Relaxed structures: GeSi3

In GeSi3, one Ge atom in 8 was replaced by Al or Ga. All runs used one cell of 32 atoms, in which the atoms and the lattice relaxed.

GeSi3 (C2/m), relaxed in PBEsol (GPAW):
{"group": "C2/m", "cell": {"a": 12.884, "b": 3.889, "c": 6.733, "beta": 100.02}, "sites": [["Ge", "4i", 0.0968, 0, 0.0321], ["Si", "4i", 0.0931, 0.5, 0.5312], ["Si", "4i", 0.1564, 0, 0.7127], ["Si", "4i", 0.1583, 0.5, 0.2255]]}

Al substituting for Ge in GeSi3 (C2/m), 1 in 8, relaxed in PBEsol (GPAW):
32
Lattice="5.2962 -1.9371 6.6596 6.4586 5.8273 0.0162 -7.6164 1.9427 6.6346" pbc="T T T"
Si 1.783 1.938 1.525
Si 4.101 5.818 1.909
Si 4.089 1.946 1.953
Si -1.749 1.921 3.111
Si 4.707 3.888 3.136
Si 0.573 1.944 3.548
Si 7.035 3.895 3.534
Si 1.2 -0.002 4.743
Si 1.206 3.886 4.757
Si -2.964 1.938 5.119
Si 3.518 -0.002 5.171
Si 3.521 3.893 5.165
Al -2.369 3.885 6.445
Ge 4.085 5.842 6.44
Ge 4.092 1.946 6.45
Ge 10.548 3.874 6.456
Ge 0.044 0.013 6.862
Ge -6.403 1.941 6.851
Ge 6.513 1.941 6.875
Ge 0.051 3.891 6.869
Si 0.643 1.956 8.148
Si 7.076 3.891 8.165
Si 0.652 5.821 8.151
Si 2.95 1.933 8.572
Si 2.962 5.855 8.568
Si -2.897 1.955 9.783
Si 3.542 3.895 9.757
Si -0.567 1.951 10.18
Si 5.864 3.879 10.193
Si 0.026 -0.009 11.377
Si 0.037 3.904 11.379
Si 2.344 3.9 11.777

Ga substituting for Ge in GeSi3 (C2/m), 1 in 8, relaxed in PBEsol (GPAW) (doubtful):
32
Lattice="5.2894 -1.9359 6.6515 6.4521 5.825 0.0153 -7.6093 1.9415 6.6285" pbc="T T T"
Si 1.788 1.938 1.52
Si 4.097 1.945 1.928
Si 4.099 5.817 1.909
Si -1.748 1.925 3.112
Si 4.702 3.881 3.128
Si 0.574 1.945 3.541
Si 7.029 3.891 3.532
Si 1.196 -0.001 4.737
Si 1.199 3.884 4.753
Si -2.953 1.951 5.128
Si 3.513 0 5.16
Si 3.514 3.891 5.157
Ge 4.086 1.945 6.443
Ga -2.369 3.882 6.435
Ge 10.536 3.872 6.446
Ge 4.079 5.84 6.432
Ge -6.398 1.941 6.844
Ge 0.043 0.013 6.855
Ge 6.506 1.941 6.866
Ge 0.029 3.89 6.857
Si 0.636 1.957 8.137
Si 0.644 5.817 8.14
Si 7.069 3.889 8.155
Si 2.944 1.937 8.563
Si 2.953 5.848 8.559
Si -2.897 1.955 9.765
Si 3.538 3.893 9.754
Si -0.569 1.949 10.17
Si 5.86 3.88 10.183
Si 0.031 -0.006 11.367
Si 0.04 3.899 11.369
Si 2.346 3.884 11.779
